Tetragonal FeMoCo3Pt3 from first principles

FeMoCo3Pt3 was derived from Fe2Co3Cu3 (P-4m2; itself made from Ni3Fe by substitution) by replacing Cu by Pt, then making a 1 + 1 superlattice of Fe and Mo (001) planes.

How was it computed?
The geometry is from PBE (VASP, 450 eV cutoff) under symmetry constraints. Single-point runs followed with r2SCAN (VASP). Values from the machine-learned potential SevenNet-l3i5 follow a separate relaxation.

Computing times, on virtual CPUs of a shared server
Method | k-points | One run
PBE (VASP) | 9×9×5 | 2.8 min on 4 CPUs
r2SCAN (VASP) | 9×9×5 | 4.9 min on 12 CPUs
SevenNet-l3i5 | n/a | under 1 s on 1 CPU
One run is the wall time to compute the 8-atom cell from scratch, at fixed geometry with those k-points, plus any analysis of its bands, orbitals and charges, which differs between methods.

The density of states is a broadened average over interpolated bands, and can be 20% or more from the value at the Fermi level itself. The spins were started parallel, and another order may lie lower.

Where are the atoms?
The crystal is tetragonal, P-4m2 (No. 115), with a = 3.799 Å, c = 7.439 Å. Its sites are Mo 1a (0, 0, 0); Fe 1d (0, 0, 1/2); Co 2g (1/2, 0, 0.257), 1c (1/2, 1/2, 1/2); Pt 1b (1/2, 1/2, 0), 2g (0, 1/2, 0.263).

What does the calculation predict?
Method | Formation energy (eV/atom) | Spin moment per atom (μB) | Volume per atom (Å³) | Density of states within 0.4 eV of E_F (states/eV per atom)
PBE | −0.121 | 0.90 | 13.42 | 0.95
SevenNet-l3i5 | −0.143 | n/a | 13.19 | n/a
r2SCAN | n/a | 1.05 | n/a | 0.76

It has no band gap in PBE. The force field EAM has no result, as it relaxes the crystal to another structure.

What is known of its stability?
At 0 K, SevenNet-l3i5 finds it unstable, with imaginary vibration at the zone centre (down to 34i cm⁻¹).